Relaxed structures: Hf2RuAu6

Films of Hf2RuAu6 were cut with (001) or (100) faces. Each has the bulk's composition, and bare surfaces. Indices refer to the conventional cell of the ordered crystal (C2/m). The in-plane lattice was held at the bulk's, and all atoms relaxed.

The (100) surface of Hf2RuAu6 (C2/m), 12.0 Å film, relaxed in r2SCAN:
18
Lattice="3.8698 0 0 0 6.6918 0 0 0 24.3889" pbc="T T F"
Au 1.935 3.689 6.594
Au 0 1.546 7.169
Au 1.935 6.26 7.817
Hf 0 4.062 8.531
Ru 1.935 2.236 9.121
Hf 0 0.536 9.801
Au 1.935 5.032 10.419
Au 0 3.056 11.148
Au 1.935 1.097 11.861
Au 0 5.864 12.528
Au 1.935 3.905 13.241
Au 0 1.929 13.97
Hf 1.935 6.425 14.588
Ru 0 4.725 15.268
Hf 1.935 2.899 15.858
Au 0 0.701 16.572
Au 1.935 5.415 17.22
Au 0 3.272 17.794

The (100) surface of Hf2RuAu6 (C2/m), 12.0 Å film, relaxed in PBEsol:
18
Lattice="3.8674 0 0 0 6.6115 0 0 0 24.3889" pbc="T T F"
Au 1.934 3.645 6.657
Au 0 1.554 7.227
Au 1.934 6.215 7.866
Hf 0 4.052 8.559
Ru 1.934 2.241 9.166
Hf 0 0.534 9.829
Au 1.934 4.982 10.449
Au 0 3.031 11.167
Au 1.934 1.088 11.864
Au 0 5.79 12.525
Au 1.934 3.847 13.222
Au 0 1.895 13.94
Hf 1.934 6.343 14.559
Ru 0 4.637 15.222
Hf 1.934 2.826 15.83
Au 0 0.662 16.523
Au 1.934 5.324 17.162
Au 0 3.233 17.731
